Relaxed structures: HfAl3

In HfAl3, every Al atom was replaced by Zn or Cd. Each began in the structure of HfAl3, and the atoms and the lattice relaxed within its symmetry.

HfZn3 (Fm-3m), relaxed in RPBE (GPAW):
{"group": "Fm-3m", "cell": {"a": 6.452}, "sites": [["Hf", "4a", 0, 0, 0], ["Zn", "4b", 0, 0, 0.5], ["Zn", "8c", 0.25, 0.25, 0.25]]}

HfZn3 (Fm-3m), relaxed in r2SCAN (our DFT code):
{"group": "Fm-3m", "cell": {"a": 6.31}, "sites": [["Hf", "4a", 0, 0, 0], ["Zn", "4b", 0, 0, 0.5], ["Zn", "8c", 0.25, 0.25, 0.25]]}

HfZn3 (Fm-3m), relaxed in LDA (SIESTA):
{"group": "Fm-3m", "cell": {"a": 6.118}, "sites": [["Hf", "4a", 0, 0, 0], ["Zn", "4b", 0, 0, 0.5], ["Zn", "8c", 0.25, 0.25, 0.25]]}

HfCd3 (I4/mmm), relaxed in PBEsol (our DFT code):
{"group": "I4/mmm", "cell": {"a": 4.409, "c": 8.378}, "sites": [["Cd", "2b", 0, 0, 0.5], ["Cd", "4d", 0, 0.5, 0.25], ["Hf", "2a", 0, 0, 0]]}

HfCd3 (I4/mmm), relaxed in RPBE (GPAW):
{"group": "I4/mmm", "cell": {"a": 4.507, "c": 8.758}, "sites": [["Cd", "2b", 0, 0, 0.5], ["Cd", "4d", 0, 0.5, 0.25], ["Hf", "2a", 0, 0, 0]]}

HfCd3 (I4/mmm), relaxed in r2SCAN (our DFT code):
{"group": "I4/mmm", "cell": {"a": 4.43, "c": 8.55}, "sites": [["Cd", "2b", 0, 0, 0.5], ["Cd", "4d", 0, 0.5, 0.25], ["Hf", "2a", 0, 0, 0]]}

HfZn3 (I4/mmm), held on the lattice of HfAl3, relaxed in PBEsol (our DFT code):
{"group": "I4/mmm", "cell": {"a": 3.912, "c": 8.84}, "sites": [["Hf", "2a", 0, 0, 0], ["Zn", "2b", 0, 0, 0.5], ["Zn", "4d", 0, 0.5, 0.25]]}

HfZn3 (I4/mmm), held on the lattice of HfAl3, relaxed in RPBE (GPAW):
{"group": "I4/mmm", "cell": {"a": 3.978, "c": 8.973}, "sites": [["Hf", "2a", 0, 0, 0], ["Zn", "2b", 0, 0, 0.5], ["Zn", "4d", 0, 0.5, 0.25]]}

HfZn3 (I4/mmm), held on the lattice of HfAl3, relaxed in r2SCAN (our DFT code):
{"group": "I4/mmm", "cell": {"a": 3.92, "c": 8.861}, "sites": [["Hf", "2a", 0, 0, 0], ["Zn", "2b", 0, 0, 0.5], ["Zn", "4d", 0, 0.5, 0.25]]}

HfZn3 (I4/mmm), held on the lattice of HfAl3, relaxed in LDA (SIESTA):
{"group": "I4/mmm", "cell": {"a": 3.873, "c": 8.754}, "sites": [["Hf", "2a", 0, 0, 0], ["Zn", "2b", 0, 0, 0.5], ["Zn", "4d", 0, 0.5, 0.25]]}
